Relaxed structures: MnAu2

Films of MnAu2 with (110) faces were cut to different thicknesses. Each has the bulk's composition, and bare surfaces. The in-plane lattice was held at the bulk's, and all atoms relaxed.

The (110) surface of MnAu2 (I4/mmm), 4.7 Å film, spin-polarized, relaxed in PBEsol (GPAW):
6
Lattice="4.7302 0 0 -2.3651 4.3488 0 0 0 15.3575" pbc="T T F"
Au 0 1.405 6.434
Au 2.365 2.943 6.434
Mn 2.365 0 6.576
Mn 0 0 8.781
Au 2.365 1.405 8.923
Au 0 2.943 8.923

The (110) surface of MnAu2 (I4/mmm), 7.1 Å film, spin-polarized, relaxed in PBEsol (GPAW):
9
Lattice="4.7302 0 0 -2.3651 4.3488 0 0 0 17.715" pbc="T T F"
Mn 2.365 0 6.517
Au 0 1.396 6.485
Au 2.365 2.953 6.485
Mn 0 0 8.857
Au 2.365 1.39 8.857
Au 0 2.959 8.857
Mn 2.365 0 11.198
Au 0 1.396 11.23
Au 2.365 2.953 11.23

The (110) surface of MnAu2 (I4/mmm), 9.4 Å film, spin-polarized, relaxed in PBEsol (GPAW):
12
Lattice="4.7302 0 0 -2.3651 4.3488 0 0 0 20.0724" pbc="T T F"
Mn 2.365 0 6.509
Au 0 1.402 6.485
Au 2.365 2.947 6.485
Mn 0 0 8.827
Au 2.365 1.387 8.874
Au 0 2.962 8.874
Mn 2.365 0 11.245
Au 0 1.387 11.198
Au 2.365 2.962 11.198
Mn 0 0 13.563
Au 2.365 1.402 13.587
Au 0 2.947 13.587

The (110) surface of MnAu2 (I4/mmm), 11.8 Å film, spin-polarized, relaxed in PBEsol (GPAW):
15
Lattice="4.7302 0 0 -2.3651 4.3488 0 0 0 22.4299" pbc="T T F"
Mn 2.365 0 6.508
Au 0 1.401 6.471
Au 2.365 2.948 6.471
Mn 0 0 8.825
Au 2.365 1.393 8.867
Au 0 2.955 8.867
Mn 2.365 0 11.215
Au 0 1.388 11.215
Au 2.365 2.961 11.215
Mn 0 0 13.605
Au 2.365 1.393 13.563
Au 0 2.955 13.563
Mn 2.365 0 15.922
Au 0 1.401 15.959
Au 2.365 2.948 15.959
